Relaxed structures: MnFe4CoNi2

One point defect at a time was put into MnFe4CoNi2: Fe vacancy (next to 2 Co, 4 Fe, 2 Mn and 4 Ni); Mn-on-Co antisite. The perfect cell has 32 atoms. Its lattice was held, and the atoms relaxed.

A neutral Fe vacancy (next to 2 Co, 4 Fe, 2 Mn and 4 Ni) in MnFe4CoNi2 (P2/m), 32-atom cell, spin-polarized, relaxed in PBEsol (doubtful):
31
Lattice="-4.2932 4.9112 -0.0345 -4.2932 -4.9112 -0.0345 2.8799 0 8.0805" pbc="T T T"
Mn -6.442 -1.215 -0.052
Mn -6.442 1.215 -0.052
Ni -3.57 -3.685 1.981
Fe -1.422 -2.447 1.997
Ni -3.57 -1.227 1.972
Fe -5.711 0 1.957
Fe -1.43 0 2.012
Ni -3.57 1.227 1.972
Fe -1.422 2.447 1.997
Ni -3.57 3.685 1.981
Fe -2.846 -2.449 4.001
Co -5.001 -1.232 3.981
Fe -2.865 0 4.016
Co -5.001 1.232 3.981
Fe -2.846 2.449 4.001
Co -0.7 -1.198 4.053
Fe 1.434 0 4.089
Co -0.7 1.198 4.053
Ni -2.154 -3.69 6.039
Fe 0.007 -2.429 6.024
Ni -2.129 -1.221 6.041
Fe -4.29 0 6.011
Ni -2.129 1.221 6.041
Fe 0.007 2.429 6.024
Ni -2.154 3.69 6.039
Fe -1.405 -2.451 8.044
Fe -1.383 0 8.026
Fe -1.405 2.451 8.044
Mn 0.732 -1.232 8.05
Fe 2.864 0 8.071
Mn 0.732 1.232 8.05

A neutral Mn-on-Co antisite in MnFe4CoNi2 (P2/m), 32-atom cell, spin-polarized, relaxed in PBEsol (doubtful):
{"group": "C2/m", "cell": {"a": 8.587, "b": 9.822, "c": 8.578, "beta": 110.08}, "sites": [["Co", "2d", 0, 0.5, 0.5], ["Co", "4h", 0, 0.2479, 0.5], ["Fe", "8j", 0.0003, 0.1261, 0.7501], ["Fe", "8j", 0.0011, 0.3748, 0.7488], ["Fe", "8j", 0.2483, 0.3745, 0.5004], ["Fe", "8j", 0.2497, 0.125, 0.0001], ["Mn", "2a", 0, 0, 0], ["Mn", "2b", 0, 0.5, 0], ["Mn", "2c", 0, 0, 0.5], ["Mn", "4g", 0, 0.2513, 0], ["Ni", "4i", 0.2478, 0, 0.2485], ["Ni", "4i", 0.2495, 0.5, 0.2492], ["Ni", "8j", 0.2484, 0.2503, 0.2484]]}
